Si3CO8 (C2)

This crystal was modelled from SiO2 (P41212) by replacing 25% of the Si by C in an ordered pattern.

How was it computed?
The DFT code relaxed the cell in PBEsol, with the DFT code's soft PAW datasets, plane waves to 420 eV, Gaussian smearing of 0.02 eV. A copy was also relaxed with the machine-learned potential MACE-MPA-0 and r2SCAN.

Computing times, on virtual CPUs of a shared Intel Xeon (Granite Rapids) server
Method | k-points | One run
PBEsol | 5×5×4 | 82 s on 1 CPU
r2SCAN | 5×5×4 | 39 s on 1 CPU
MACE-MPA-0 | n/a | under 1 s on 1 CPU
One run is the wall time to compute the 12-atom cell from scratch, at fixed geometry with those k-points, plus any analysis of its bands, orbitals and charges, which differs between methods.

The formation energy's elemental references include diamond-cubic C.

Where are the atoms?
The crystal is monoclinic (C2). Its primitive cell in POSCAR format:
Si3CO8
1.0
4.6417 -0.003 -0.0092
-0.003 4.6417 0.0092
-0.0129 0.0129 6.5194
O C Si
8 1 3
Direct
0.8452 0.7638 0.3295
0.1476 0.2218 0.7907
0.7638 0.8452 0.6705
0.2575 0.6482 0.0558
0.2218 0.1476 0.2093
0.3932 0.7261 0.4626
0.6482 0.2575 0.9442
0.7261 0.3932 0.5374
0.6859 0.6859 0.5
0.8111 0.1862 0.7308
0.1862 0.8111 0.2692
0.3133 0.3133 0

What does the calculation predict?
Property | PBEsol | MACE-MPA-0 | r2SCAN
Band gap (eV) | 5.83 | n/a | 6.75
Formation energy (eV/atom) | −2.347 | −2.431 | −2.455
Volume per atom (Å³) | 11.71 | 12.33 | 11.52
Bulk modulus (GPa) | 33 | 33 | n/a
Harmonic-mean electron mass (m_e) | 0.526 | n/a | 0.516
Harmonic-mean hole mass (m_e) | 2.24 | n/a | 2.20

In PBEsol the gap is direct; the valence edge is mainly O p; the conduction edge is mainly Si s and O s.

What is known of its stability?
At 0 K, PBEsol finds no imaginary vibration at the zone centre. Its PBEsol energy of mixing from SiO2 and CO2 in the P41212 structure is +33 meV/atom.